Crystal record: BSbO4 (I41/amd)

BSbO4 was modelled from BTaO4 (I41/amd) by replacing Ta by Sb.

Method
PBEsol: plane-wave DFT (VASP), gave the structure
HSE06@PBE: hybrid DFT (GPAW), at the PBEsol geometry
SevenNet-l3i5: machine-learned potential, relaxed for itself
r2SCAN: meta-GGA DFT (VASP), at the PBEsol geometry

Computing times, on virtual CPUs of a shared server
Method | k-points | One run
PBEsol (VASP) | 6×6×6 | not given
r2SCAN (VASP) | 6×6×6 | not given
HSE06@PBE (GPAW) | 4×4×4 | 5.8 min on 4 CPUs
SevenNet-l3i5 | n/a | 1.1 s on 1 CPU
One run is the wall time to compute the 12-atom cell from scratch, at fixed geometry with those k-points, plus any analysis of its bands, orbitals and charges, which differs between methods.

The HSE06@PBE k-mesh misses a band edge, which was reached by a step of 0.14 eV along the PBEsol bands. In PBEsol, the valence edge lies off the points of symmetry and was only roughly located, which at times puts the hole mass 10% or more off.

Structure
The crystal is tetragonal, I41/amd (No. 141, origin choice 1), with a = 6.262 Å, c = 5.555 Å. Its sites are B 4a (0, 0, 0); O 16h (0.176, 0, 0.178); Sb 4b (0, 0, 1/2). B has 4 O at 1.48 Å; Sb has 8 O at 2.07 to 2.10 Å.

Properties
Property | Method and value
Band gap (eV) | PBEsol gives 1.55, HSE06@PBE gives 3.41, r2SCAN gives 2.15
Formation energy (eV/atom) | PBEsol gives −1.789, SevenNet-l3i5 gives −1.639
Volume per atom (Å³) | PBEsol gives 9.08, SevenNet-l3i5 gives 9.28
Mean static permittivity | PBEsol gives 12.1
Bulk modulus (GPa) | PBEsol gives 229, SevenNet-l3i5 gives 182
Harmonic-mean electron mass (m_e) | PBEsol gives 0.269, r2SCAN gives 0.285
Harmonic-mean hole mass (m_e) | PBEsol gives 1.71, r2SCAN gives 1.73
Mean electronic permittivity | PBEsol gives 4.53
Shear modulus (GPa) | PBEsol gives 129, SevenNet-l3i5 gives 116

In PBEsol the gap is nearly direct; the valence edge is mainly O p; the conduction edge is mainly Sb s and O s.

Stability
At 0 K, PBEsol finds no imaginary vibration at the zone centre.